Relaxed structures: Hf3TiO8

In Hf3TiO8, every Ti atom was replaced by Ge or Sn. Each began in the structure of Hf3TiO8, and the atoms and the lattice relaxed within its symmetry.

Hf3TiO8 (P-43m), relaxed in optB88-vdW (VASP):
{"group": "P-43m", "cell": {"a": 5.056}, "sites": [["Hf", "3c", 0, 0.5, 0.5], ["O", "4e", 0.2136, 0.2136, 0.7864], ["O", "4e", 0.2921, 0.2921, 0.2921], ["Ti", "1a", 0, 0, 0]]}

Hf3GeO8 (P-43m), relaxed in PBEsol (our DFT code):
{"group": "P-43m", "cell": {"a": 5.025}, "sites": [["Ge", "1a", 0, 0, 0], ["Hf", "3c", 0, 0.5, 0.5], ["O", "4e", 0.206, 0.206, 0.794], ["O", "4e", 0.2994, 0.2994, 0.2994]]}

Hf3GeO8 (P-43m), relaxed in optB88-vdW (VASP):
{"group": "P-43m", "cell": {"a": 5.049}, "sites": [["Ge", "1a", 0, 0, 0], ["Hf", "3c", 0, 0.5, 0.5], ["O", "4e", 0.2063, 0.2063, 0.7937], ["O", "4e", 0.2995, 0.2995, 0.2995]]}

Hf3SnO8 (P-43m), relaxed in optB88-vdW (VASP):
{"group": "P-43m", "cell": {"a": 5.114}, "sites": [["Hf", "3c", 0, 0.5, 0.5], ["O", "4e", 0.2248, 0.2248, 0.7752], ["O", "4e", 0.2883, 0.2883, 0.2883], ["Sn", "1a", 0, 0, 0]]}
